Crystal record: Mn3Fe8Si5 (Pm-3m)

The starting structure is a calculated one, made by putting other elements into a structure from the Materials Project or the Crystallography Open Database and relaxing it with the learned potential PET-OMat.

Method
The geometry is from PBEsol (our DFT code, 420 eV cutoff) under symmetry constraints. Values from the machine-learned potential PET-OMat-S follow a separate relaxation.

Computing times, on virtual CPUs of a shared AMD EPYC server
Method | k-points | One run
PBEsol (our DFT code) | 6×6×6 | 81 s on 1 CPU
MS-PBEl (VASP) | 6×6×6 | not given
r2SCAN (our DFT code) | 6×6×6 | 75 s on 1 CPU
HSE06 (our DFT code) | 6×6×6 | 58 s on 16 CPUs
PET-OMat-S | n/a | under 1 s on 1 CPU
PBEsol+DMFT (w2dynamics) | 6×6×6 | not given
One run is the wall time to compute the 16-atom cell from scratch, at fixed geometry with those k-points, plus any analysis of its bands, orbitals and charges, which differs between methods. DMFT's k-points and times are for primitive cells, which can have fewer atoms, and one run covers its bands and all the iterations of its loop.

The formation energy's elemental references include antiferromagnetic fcc Mn. The density of states is a broadened average over interpolated bands, and can be 20% or more from the value at the Fermi level itself. Bulk Mn3Fe8Si5 was computed with parallel spins. At its relaxed geometry under PBEsol, one antiparallel start ends about 40 meV per magnetic atom higher, and no other order was tried. The k-mesh alone can make changes of about 3% in the density of states, so its trend here is hardly resolved.

Structure
The crystal is cubic (Pm-3m). Its primitive cell in extended XYZ format, in Å:
16
Lattice="5.5057 0 0 0 5.5057 0 0 0 5.5057" pbc="T T T"
Si 0 0 0
Si 2.753 2.753 2.753
Si 2.753 0 0
Si 0 2.753 0
Si 0 0 2.753
Mn 0 2.753 2.753
Mn 2.753 0 2.753
Mn 2.753 2.753 0
Fe 1.356 1.356 1.356
Fe 4.15 4.15 4.15
Fe 4.15 1.356 1.356
Fe 1.356 4.15 4.15
Fe 4.15 4.15 1.356
Fe 1.356 1.356 4.15
Fe 1.356 4.15 1.356
Fe 4.15 1.356 4.15

Stability
At 0 K, PBEsol finds no imaginary vibration at the zone centre.

Properties
Property | Method and value
Formation energy (eV/atom) | PBEsol gives −0.478, PET-OMat-S gives −0.405
Bulk modulus (GPa) | PBEsol gives 264, PET-OMat-S gives 276
Density of states within 0.4 eV of E_F (states/eV per atom) | PBEsol gives 0.67
Shear modulus (GPa) | PBEsol gives 121, PET-OMat-S gives 139

The hybrid HSE06 in our DFT code disagrees on the formation energy, giving 0.222 eV/atom. r2SCAN in our DFT code disagrees on the formation energy, giving −0.196 eV/atom.